Relaxed structures: Nb5W2

In Nb5W2, every Nb atom was replaced by Ti, V, Cr or Ta. Each began in the structure of Nb5W2, and the atoms and the lattice relaxed within its symmetry.

Nb5W2 (I4/mmm), relaxed in PBEsol (VASP):
{"group": "I4/mmm", "cell": {"a": 3.219, "c": 22.784}, "sites": [["Nb", "2a", 0, 0, 0], ["Nb", "4e", 0, 0, 0.1455], ["Nb", "4e", 0, 0, 0.4274], ["W", "4e", 0, 0, 0.2836]]}

Ti5W2 (I4/mmm), unstable to distortion according to a learned potential, relaxed in PBEsol (VASP):
{"group": "I4/mmm", "cell": {"a": 3.105, "c": 23.661}, "sites": [["Ti", "2a", 0, 0, 0], ["Ti", "4e", 0, 0, 0.1494], ["Ti", "4e", 0, 0, 0.4259], ["W", "4e", 0, 0, 0.2825]]}

V5W2 (I4/mmm), relaxed in PBEsol (VASP):
{"group": "I4/mmm", "cell": {"a": 3.035, "c": 20.939}, "sites": [["V", "2a", 0, 0, 0], ["V", "4e", 0, 0, 0.1385], ["V", "4e", 0, 0, 0.4315], ["W", "4e", 0, 0, 0.2887]]}

Cr5W2 (I4/mmm), relaxed in PBEsol (VASP):
{"group": "I4/mmm", "cell": {"a": 2.915, "c": 20.669}, "sites": [["Cr", "2a", 0, 0, 0], ["Cr", "4e", 0, 0, 0.1334], ["Cr", "4e", 0, 0, 0.4334], ["W", "4e", 0, 0, 0.2928]]}

Ta5W2 (I4/mmm), relaxed in PBEsol (VASP):
{"group": "I4/mmm", "cell": {"a": 3.221, "c": 22.967}, "sites": [["Ta", "2a", 0, 0, 0], ["Ta", "4e", 0, 0, 0.1463], ["Ta", "4e", 0, 0, 0.427], ["W", "4e", 0, 0, 0.2833]]}

Cr5W2 (I4/mmm), held on the lattice of Nb5W2, relaxed in r2SCAN (VASP):
{"group": "I4/mmm", "cell": {"a": 3.242, "c": 23.029}, "sites": [["Cr", "2a", 0, 0, 0], ["Cr", "4e", 0, 0, 0.1412], ["Cr", "4e", 0, 0, 0.4311], ["W", "4e", 0, 0, 0.2889]]}

Cr5W2 (I4/mmm), held on the lattice of Nb5W2, relaxed in PBEsol (VASP):
{"group": "I4/mmm", "cell": {"a": 3.219, "c": 22.784}, "sites": [["Cr", "2a", 0, 0, 0], ["Cr", "4e", 0, 0, 0.1409], ["Cr", "4e", 0, 0, 0.4316], ["W", "4e", 0, 0, 0.2889]]}
